Relaxed structures: Au2In3Sb2

Hydrostatic pressure was applied to Au2In3Sb2. The atoms and the lattice relaxed at each pressure.

Au2In3Sb2 (Fmm2), unstable to distortion according to a learned potential, relaxed in r2SCAN (VASP) (doubtful: it relaxed to a cell whose proportions differ from the given one's by over 8%):
{"group": "Fmm2", "cell": {"a": 4.279, "b": 5.37, "c": 29.325}, "sites": [["Au", "4a", 0, 0, 0.0001], ["Au", "4a", 0, 0, 0.7129], ["In", "4a", 0, 0, 0.1499], ["In", "4a", 0, 0, 0.2758], ["In", "4a", 0, 0, 0.4388], ["Sb", "4a", 0, 0, 0.5657], ["Sb", "4a", 0, 0, 0.8568]]}

Au2In3Sb2 (Fmm2), at 2 GPa, relaxed in PBEsol (VASP):
{"group": "Fmm2", "cell": {"a": 4.451, "b": 4.862, "c": 28.71}, "sites": [["Au", "4a", 0, 0, 0.7137], ["Au", "4a", 0, 0, 0.9997], ["In", "4a", 0, 0, 0.1509], ["In", "4a", 0, 0, 0.2756], ["In", "4a", 0, 0, 0.4375], ["Sb", "4a", 0, 0, 0.5659], ["Sb", "4a", 0, 0, 0.8568]]}

Au2In3Sb2 (Fmm2), at 4 GPa, relaxed in PBEsol (VASP):
{"group": "Fmm2", "cell": {"a": 4.607, "b": 4.61, "c": 28.475}, "sites": [["Au", "4a", 0, 0, 0.7137], ["Au", "4a", 0, 0, 0.9995], ["In", "4a", 0, 0, 0.151], ["In", "4a", 0, 0, 0.2759], ["In", "4a", 0, 0, 0.437], ["Sb", "4a", 0, 0, 0.5663], ["Sb", "4a", 0, 0, 0.8565]]}

Au2In3Sb2 (Fmm2), at 6 GPa, relaxed in PBEsol (VASP):
{"group": "Fmm2", "cell": {"a": 4.574, "b": 4.582, "c": 28.243}, "sites": [["Au", "4a", 0, 0, 0.0007], ["Au", "4a", 0, 0, 0.2862], ["In", "4a", 0, 0, 0.5634], ["In", "4a", 0, 0, 0.7237], ["In", "4a", 0, 0, 0.8492], ["Sb", "4a", 0, 0, 0.1434], ["Sb", "4a", 0, 0, 0.4334]]}
